Relaxed structures: KLiZnO2

In KLiZnO2, every K atom was replaced by Rb or Cs. Each began in the structure of KLiZnO2, and the atoms and the lattice relaxed within its symmetry.

KLiZnO2 (P3m1), relaxed in PBEsol (Quantum ESPRESSO):
{"group": "P3m1", "cell": {"a": 3.343, "c": 6.409}, "sites": [["K", "1a", 0, 0, 0.9999], ["Li", "1b", "1/3", "2/3", 0.3392], ["O", "1b", "1/3", "2/3", 0.6901], ["O", "1c", "2/3", "1/3", 0.2872], ["Zn", "1c", "2/3", "1/3", 0.5909]]}

KLiZnO2 (P3m1), relaxed in LAK (VASP):
{"group": "P3m1", "cell": {"a": 3.375, "c": 6.498}, "sites": [["K", "1a", 0, 0, 0.0006], ["Li", "1b", "1/3", "2/3", 0.3381], ["O", "1b", "1/3", "2/3", 0.6887], ["O", "1c", "2/3", "1/3", 0.2881], ["Zn", "1c", "2/3", "1/3", 0.5917]]}

KLiZnO2 (P3m1), relaxed in WC (SIESTA):
{"group": "P3m1", "cell": {"a": 3.358, "c": 6.451}, "sites": [["K", "1a", 0, 0, 0.0009], ["Li", "1b", "1/3", "2/3", 0.3384], ["O", "1b", "1/3", "2/3", 0.6908], ["O", "1c", "2/3", "1/3", 0.2865], ["Zn", "1c", "2/3", "1/3", 0.5907]]}

RbLiZnO2 (P3m1), relaxed in PBEsol (Quantum ESPRESSO):
{"group": "P3m1", "cell": {"a": 3.385, "c": 6.689}, "sites": [["Li", "1b", "1/3", "2/3", 0.3483], ["O", "1b", "1/3", "2/3", 0.6766], ["O", "1c", "2/3", "1/3", 0.2958], ["Rb", "1a", 0, 0, 0], ["Zn", "1c", "2/3", "1/3", 0.5867]]}

RbLiZnO2 (P3m1), relaxed in LAK (VASP):
{"group": "P3m1", "cell": {"a": 3.425, "c": 6.812}, "sites": [["Li", "1b", "1/3", "2/3", 0.3478], ["O", "1b", "1/3", "2/3", 0.6739], ["O", "1c", "2/3", "1/3", 0.2977], ["Rb", "1a", 0, 0, 0.0009], ["Zn", "1c", "2/3", "1/3", 0.587]]}

RbLiZnO2 (P3m1), relaxed in WC (SIESTA):
{"group": "P3m1", "cell": {"a": 3.396, "c": 6.718}, "sites": [["Li", "1b", "1/3", "2/3", 0.347], ["O", "1b", "1/3", "2/3", 0.6784], ["O", "1c", "2/3", "1/3", 0.2952], ["Rb", "1a", 0, 0, 0.9998], ["Zn", "1c", "2/3", "1/3", 0.587]]}

CsLiZnO2 (P3m1), relaxed in PBEsol (Quantum ESPRESSO):
{"group": "P3m1", "cell": {"a": 3.453, "c": 6.966}, "sites": [["Cs", "1a", 0, 0, 0.0016], ["Li", "1b", "1/3", "2/3", 0.3579], ["O", "1b", "1/3", "2/3", 0.6607], ["O", "1c", "2/3", "1/3", 0.3038], ["Zn", "1c", "2/3", "1/3", 0.5833]]}

CsLiZnO2 (P3m1), relaxed in LAK (VASP):
{"group": "P3m1", "cell": {"a": 3.525, "c": 7.153}, "sites": [["Cs", "1a", 0, 0, 0.0039], ["Li", "1b", "1/3", "2/3", 0.3602], ["O", "1b", "1/3", "2/3", 0.6551], ["O", "1c", "2/3", "1/3", 0.3069], ["Zn", "1c", "2/3", "1/3", 0.5812]]}

CsLiZnO2 (P3m1), relaxed in WC (SIESTA):
{"group": "P3m1", "cell": {"a": 3.465, "c": 6.979}, "sites": [["Cs", "1a", 0, 0, 0.0006], ["Li", "1b", "1/3", "2/3", 0.3564], ["O", "1b", "1/3", "2/3", 0.6633], ["O", "1c", "2/3", "1/3", 0.303], ["Zn", "1c", "2/3", "1/3", 0.5839]]}

RbLiZnO2 (P3m1), held on the lattice of KLiZnO2, relaxed in PBEsol (Quantum ESPRESSO):
{"group": "P3m1", "cell": {"a": 3.343, "c": 6.41}, "sites": [["Li", "1b", "1/3", "2/3", 0.347], ["O", "1b", "1/3", "2/3", 0.6798], ["O", "1c", "2/3", "1/3", 0.2916], ["Rb", "1a", 0, 0, 0.9984], ["Zn", "1c", "2/3", "1/3", 0.5906]]}

RbLiZnO2 (P3m1), held on the lattice of KLiZnO2, relaxed in LAK (VASP):
{"group": "P3m1", "cell": {"a": 3.37, "c": 6.51}, "sites": [["Li", "1b", "1/3", "2/3", 0.3486], ["O", "1b", "1/3", "2/3", 0.676], ["O", "1c", "2/3", "1/3", 0.293], ["Rb", "1a", 0, 0, 0.9992], ["Zn", "1c", "2/3", "1/3", 0.5905]]}

RbLiZnO2 (P3m1), held on the lattice of KLiZnO2, relaxed in WC (SIESTA):
{"group": "P3m1", "cell": {"a": 3.358, "c": 6.45}, "sites": [["Li", "1b", "1/3", "2/3", 0.3458], ["O", "1b", "1/3", "2/3", 0.6814], ["O", "1c", "2/3", "1/3", 0.2913], ["Rb", "1a", 0, 0, 0.9985], ["Zn", "1c", "2/3", "1/3", 0.5903]]}
